Relaxed structures: Ti3Fe2Zn

Hydrostatic pressure was applied to Ti3Fe2Zn. The atoms and the lattice relaxed at each pressure.

Ti3Fe2Zn (P4/mmm), relaxed in LDA (VASP):
{"group": "P4/mmm", "cell": {"a": 2.908, "c": 9.098}, "sites": [["Fe", "2h", 0.5, 0.5, 0.1598], ["Ti", "1a", 0, 0, 0], ["Ti", "2g", 0, 0, 0.3151], ["Zn", "1d", 0.5, 0.5, 0.5]]}

Ti3Fe2Zn (P4/mmm), relaxed in rMS-RPBEl (VASP):
{"group": "P4/mmm", "cell": {"a": 2.974, "c": 9.264}, "sites": [["Fe", "2h", 0.5, 0.5, 0.1601], ["Ti", "1a", 0, 0, 0], ["Ti", "2g", 0, 0, 0.3166], ["Zn", "1d", 0.5, 0.5, 0.5]]}

Ti3Fe2Zn (P4/mmm), relaxed in r2SCAN+rVV10 (our DFT code):
{"group": "P4/mmm", "cell": {"a": 2.956, "c": 9.194}, "sites": [["Fe", "2h", 0.5, 0.5, 0.1605], ["Ti", "1a", 0, 0, 0], ["Ti", "2g", 0, 0, 0.3169], ["Zn", "1d", 0.5, 0.5, 0.5]]}

Ti3Fe2Zn (P4/mmm), relaxed in HSE06 (our DFT code):
{"group": "P4/mmm", "cell": {"a": 2.966, "c": 9.184}, "sites": [["Fe", "2h", 0.5, 0.5, 0.1602], ["Ti", "1a", 0, 0, 0], ["Ti", "2g", 0, 0, 0.3166], ["Zn", "1d", 0.5, 0.5, 0.5]]}

Ti3Fe2Zn (P4/mmm), relaxed in HSEsol (our DFT code):
{"group": "P4/mmm", "cell": {"a": 2.938, "c": 9.097}, "sites": [["Fe", "2h", 0.5, 0.5, 0.1603], ["Ti", "1a", 0, 0, 0], ["Ti", "2g", 0, 0, 0.3167], ["Zn", "1d", 0.5, 0.5, 0.5]]}

Ti3Fe2Zn (P4/mmm), at 2.5 GPa, relaxed in r2SCAN (our DFT code):
{"group": "P4/mmm", "cell": {"a": 2.951, "c": 9.173}, "sites": [["Fe", "2h", 0.5, 0.5, 0.1606], ["Ti", "1a", 0, 0, 0], ["Ti", "2g", 0, 0, 0.3171], ["Zn", "1d", 0.5, 0.5, 0.5]]}

Ti3Fe2Zn (P4/mmm), at 2.5 GPa, relaxed in PBEsol (our DFT code):
{"group": "P4/mmm", "cell": {"a": 2.927, "c": 9.14}, "sites": [["Fe", "2h", 0.5, 0.5, 0.1601], ["Ti", "1a", 0, 0, 0], ["Ti", "2g", 0, 0, 0.3159], ["Zn", "1d", 0.5, 0.5, 0.5]]}

Ti3Fe2Zn (P4/mmm), at 2.5 GPa, relaxed in LDA (VASP):
{"group": "P4/mmm", "cell": {"a": 2.898, "c": 9.047}, "sites": [["Fe", "2h", 0.5, 0.5, 0.16], ["Ti", "1a", 0, 0, 0], ["Ti", "2g", 0, 0, 0.3156], ["Zn", "1d", 0.5, 0.5, 0.5]]}

Ti3Fe2Zn (P4/mmm), at 2.5 GPa, relaxed in rMS-RPBEl (VASP):
{"group": "P4/mmm", "cell": {"a": 2.959, "c": 9.216}, "sites": [["Fe", "2h", 0.5, 0.5, 0.1602], ["Ti", "1a", 0, 0, 0], ["Ti", "2g", 0, 0, 0.3168], ["Zn", "1d", 0.5, 0.5, 0.5]]}

Ti3Fe2Zn (P4/mmm), at 2.5 GPa, relaxed in r2SCAN+rVV10 (our DFT code):
{"group": "P4/mmm", "cell": {"a": 2.944, "c": 9.142}, "sites": [["Fe", "2h", 0.5, 0.5, 0.1608], ["Ti", "1a", 0, 0, 0], ["Ti", "2g", 0, 0, 0.3174], ["Zn", "1d", 0.5, 0.5, 0.5]]}

Ti3Fe2Zn (P4/mmm), at 2.5 GPa, relaxed in HSE06 (our DFT code):
{"group": "P4/mmm", "cell": {"a": 2.954, "c": 9.133}, "sites": [["Fe", "2h", 0.5, 0.5, 0.1605], ["Ti", "1a", 0, 0, 0], ["Ti", "2g", 0, 0, 0.3171], ["Zn", "1d", 0.5, 0.5, 0.5]]}

Ti3Fe2Zn (P4/mmm), at 2.5 GPa, relaxed in HSEsol (our DFT code):
{"group": "P4/mmm", "cell": {"a": 2.926, "c": 9.052}, "sites": [["Fe", "2h", 0.5, 0.5, 0.1606], ["Ti", "1a", 0, 0, 0], ["Ti", "2g", 0, 0, 0.3171], ["Zn", "1d", 0.5, 0.5, 0.5]]}

Ti3Fe2Zn (P4/mmm), at 5 GPa, relaxed in r2SCAN (our DFT code):
{"group": "P4/mmm", "cell": {"a": 2.939, "c": 9.122}, "sites": [["Fe", "2h", 0.5, 0.5, 0.1609], ["Ti", "1a", 0, 0, 0], ["Ti", "2g", 0, 0, 0.3176], ["Zn", "1d", 0.5, 0.5, 0.5]]}

Ti3Fe2Zn (P4/mmm), at 5 GPa, relaxed in PBEsol (our DFT code):
{"group": "P4/mmm", "cell": {"a": 2.915, "c": 9.089}, "sites": [["Fe", "2h", 0.5, 0.5, 0.1604], ["Ti", "1a", 0, 0, 0], ["Ti", "2g", 0, 0, 0.3164], ["Zn", "1d", 0.5, 0.5, 0.5]]}

Ti3Fe2Zn (P4/mmm), at 5 GPa, relaxed in LDA (VASP):
{"group": "P4/mmm", "cell": {"a": 2.887, "c": 8.997}, "sites": [["Fe", "2h", 0.5, 0.5, 0.1602], ["Ti", "1a", 0, 0, 0], ["Ti", "2g", 0, 0, 0.3162], ["Zn", "1d", 0.5, 0.5, 0.5]]}

Ti3Fe2Zn (P4/mmm), at 5 GPa, relaxed in rMS-RPBEl (VASP):
{"group": "P4/mmm", "cell": {"a": 2.947, "c": 9.166}, "sites": [["Fe", "2h", 0.5, 0.5, 0.1603], ["Ti", "1a", 0, 0, 0], ["Ti", "2g", 0, 0, 0.3172], ["Zn", "1d", 0.5, 0.5, 0.5]]}

Ti3Fe2Zn (P4/mmm), at 5 GPa, relaxed in r2SCAN+rVV10 (our DFT code):
{"group": "P4/mmm", "cell": {"a": 2.932, "c": 9.094}, "sites": [["Fe", "2h", 0.5, 0.5, 0.161], ["Ti", "1a", 0, 0, 0], ["Ti", "2g", 0, 0, 0.3178], ["Zn", "1d", 0.5, 0.5, 0.5]]}

Ti3Fe2Zn (P4/mmm), at 5 GPa, relaxed in HSE06 (our DFT code):
{"group": "P4/mmm", "cell": {"a": 2.942, "c": 9.087}, "sites": [["Fe", "2h", 0.5, 0.5, 0.1607], ["Ti", "1a", 0, 0, 0], ["Ti", "2g", 0, 0, 0.3175], ["Zn", "1d", 0.5, 0.5, 0.5]]}

Ti3Fe2Zn (P4/mmm), at 5 GPa, relaxed in HSEsol (our DFT code):
{"group": "P4/mmm", "cell": {"a": 2.915, "c": 9.012}, "sites": [["Fe", "2h", 0.5, 0.5, 0.1607], ["Ti", "1a", 0, 0, 0], ["Ti", "2g", 0, 0, 0.3175], ["Zn", "1d", 0.5, 0.5, 0.5]]}

Ti3Fe2Zn (P4/mmm), at 7.5 GPa, relaxed in r2SCAN (our DFT code):
{"group": "P4/mmm", "cell": {"a": 2.928, "c": 9.076}, "sites": [["Fe", "2h", 0.5, 0.5, 0.1611], ["Ti", "1a", 0, 0, 0], ["Ti", "2g", 0, 0, 0.318], ["Zn", "1d", 0.5, 0.5, 0.5]]}

Ti3Fe2Zn (P4/mmm), at 7.5 GPa, relaxed in PBEsol (our DFT code):
{"group": "P4/mmm", "cell": {"a": 2.905, "c": 9.042}, "sites": [["Fe", "2h", 0.5, 0.5, 0.1606], ["Ti", "1a", 0, 0, 0], ["Ti", "2g", 0, 0, 0.3169], ["Zn", "1d", 0.5, 0.5, 0.5]]}

Ti3Fe2Zn (P4/mmm), at 7.5 GPa, relaxed in LDA (VASP):
{"group": "P4/mmm", "cell": {"a": 2.878, "c": 8.952}, "sites": [["Fe", "2h", 0.5, 0.5, 0.1604], ["Ti", "1a", 0, 0, 0], ["Ti", "2g", 0, 0, 0.3166], ["Zn", "1d", 0.5, 0.5, 0.5]]}

Ti3Fe2Zn (P4/mmm), at 7.5 GPa, relaxed in rMS-RPBEl (VASP):
{"group": "P4/mmm", "cell": {"a": 2.936, "c": 9.113}, "sites": [["Fe", "2h", 0.5, 0.5, 0.1606], ["Ti", "1a", 0, 0, 0], ["Ti", "2g", 0, 0, 0.3178], ["Zn", "1d", 0.5, 0.5, 0.5]]}

Ti3Fe2Zn (P4/mmm), at 7.5 GPa, relaxed in r2SCAN+rVV10 (our DFT code):
{"group": "P4/mmm", "cell": {"a": 2.921, "c": 9.049}, "sites": [["Fe", "2h", 0.5, 0.5, 0.1611], ["Ti", "1a", 0, 0, 0], ["Ti", "2g", 0, 0, 0.3182], ["Zn", "1d", 0.5, 0.5, 0.5]]}

Ti3Fe2Zn (P4/mmm), at 7.5 GPa, relaxed in HSE06 (our DFT code):
{"group": "P4/mmm", "cell": {"a": 2.931, "c": 9.043}, "sites": [["Fe", "2h", 0.5, 0.5, 0.1609], ["Ti", "1a", 0, 0, 0], ["Ti", "2g", 0, 0, 0.3179], ["Zn", "1d", 0.5, 0.5, 0.5]]}

Ti3Fe2Zn (P4/mmm), at 7.5 GPa, relaxed in HSEsol (our DFT code):
{"group": "P4/mmm", "cell": {"a": 2.905, "c": 8.971}, "sites": [["Fe", "2h", 0.5, 0.5, 0.1609], ["Ti", "1a", 0, 0, 0], ["Ti", "2g", 0, 0, 0.3179], ["Zn", "1d", 0.5, 0.5, 0.5]]}
